Relaxed structures: Ca2IrRhGa

In Ca2IrRhGa, a fraction x of the Ga atoms was replaced by Al. Every composition used one cell of 10 atoms with 2 of these sites, and the atoms and the lattice relaxed.

Ca2IrRhGa (C2), relaxed in r2SCAN:
{"group": "C2", "cell": {"a": 9.763, "b": 5.709, "c": 3.996, "beta": 114.15}, "sites": [["Ca", "4c", 0.2038, 0.4997, 0.7037], ["Ga", "2b", 0, 0.0024, 0.5], ["Ir", "2a", 0, 0.2683, 0], ["Rh", "2a", 0, 0.7293, 0]]}

Ca2IrRhGa (C2), relaxed in PBEsol:
{"group": "C2", "cell": {"a": 9.685, "b": 5.664, "c": 3.982, "beta": 114.26}, "sites": [["Ca", "4c", 0.2042, 0.4997, 0.7041], ["Ga", "2b", 0, 0.0016, 0.5], ["Ir", "2a", 0, 0.2691, 0], ["Rh", "2a", 0, 0.7294, 0]]}

Ca2IrRhGa (C2), relaxed in r2SCAN+D3(BJ)-ATM:
{"group": "C2", "cell": {"a": 9.706, "b": 5.695, "c": 3.983, "beta": 114.21}, "sites": [["Ca", "4c", 0.2043, 0.4997, 0.7042], ["Ga", "2b", 0, 0.0022, 0.5], ["Ir", "2a", 0, 0.2685, 0], ["Rh", "2a", 0, 0.7293, 0]]}

Ca2IrRhGa (started in C2), relaxed in HSE06:
{"group": "Imm2", "cell": {"a": 3.966, "b": 8.93, "c": 5.765}, "sites": [["Ca", "4d", 0, 0.2961, 0.0001], ["Ga", "2b", 0, 0.5, 0.4974], ["Ir", "2a", 0, 0, 0.733], ["Rh", "2a", 0, 0, 0.2701]]}

Ca2IrRhGa (C2), relaxed in HSE12s:
{"group": "C2", "cell": {"a": 9.744, "b": 5.793, "c": 3.943, "beta": 113.85}, "sites": [["Ca", "4c", 0.2031, 0.4999, 0.7032], ["Ga", "2b", 0, 0.9976, 0.5], ["Ir", "2a", 0, 0.7362, 0], ["Rh", "2a", 0, 0.267, 0]]}

Ca4Ir2Rh2AlGa (C2), relaxed in r2SCAN+D3(BJ)-ATM:
{"group": "C2", "cell": {"a": 9.748, "b": 5.711, "c": 7.907, "beta": 113.96}, "sites": [["Al", "2b", 0, 0.997, 0.5], ["Ca", "4c", 0.2034, 0.5001, 0.1012], ["Ca", "4c", 0.2042, 0.5005, 0.6027], ["Ga", "2a", 0, 0.9987, 0], ["Ir", "4c", 0.0005, 0.7331, 0.7488], ["Rh", "4c", 0.0004, 0.2691, 0.7478]]}

Ca4Ir2Rh2AlGa (C2), relaxed in HSE06:
{"group": "C2", "cell": {"a": 9.804, "b": 5.791, "c": 7.845, "beta": 113.58}, "sites": [["Al", "2a", 0, 0.9972, 0], ["Ca", "4c", 0.2025, 0.4999, 0.6012], ["Ca", "4c", 0.2037, 0.5005, 0.1019], ["Ga", "2b", 0, 0.9983, 0.5], ["Ir", "4c", 0.0008, 0.736, 0.2482], ["Rh", "4c", 0.0006, 0.2665, 0.247]]}

Ca4Ir2Rh2AlGa (C2), relaxed in HSE12s:
{"group": "C2", "cell": {"a": 9.782, "b": 5.819, "c": 7.796, "beta": 113.47}, "sites": [["Al", "2b", 0, 0.9974, 0.5], ["Ca", "4c", 0.2016, 0.4998, 0.1009], ["Ca", "4c", 0.203, 0.5003, 0.6014], ["Ga", "2a", 0, 0.9984, 0], ["Ir", "4c", 0.0009, 0.7391, 0.7479], ["Rh", "4c", 0.0008, 0.2635, 0.7465]]}

Ca2IrRhAl (Imm2), relaxed in r2SCAN:
{"group": "Imm2", "cell": {"a": 3.933, "b": 9.023, "c": 5.746}, "sites": [["Al", "2b", 0, 0.5, 0.4976], ["Ca", "4d", 0, 0.2973, 0.0003], ["Ir", "2a", 0, 0, 0.7348], ["Rh", "2a", 0, 0, 0.2675]]}

Ca2IrRhAl (Imm2), relaxed in PBEsol:
{"group": "Imm2", "cell": {"a": 3.931, "b": 8.931, "c": 5.692}, "sites": [["Al", "2b", 0, 0.5, 0.5018], ["Ca", "4d", 0, 0.2965, 0.9996], ["Ir", "2a", 0, 0, 0.267], ["Rh", "2a", 0, 0, 0.7315]]}

Ca2IrRhAl (started in Imm2), relaxed in HSE06:
{"group": "C2", "cell": {"a": 9.843, "b": 5.813, "c": 3.883, "beta": 113.21}, "sites": [["Al", "2b", 0, 0.9978, 0.5], ["Ca", "4c", 0.2025, 0.5003, 0.7025], ["Ir", "2a", 0, 0.7381, 0], ["Rh", "2a", 0, 0.2641, 0]]}
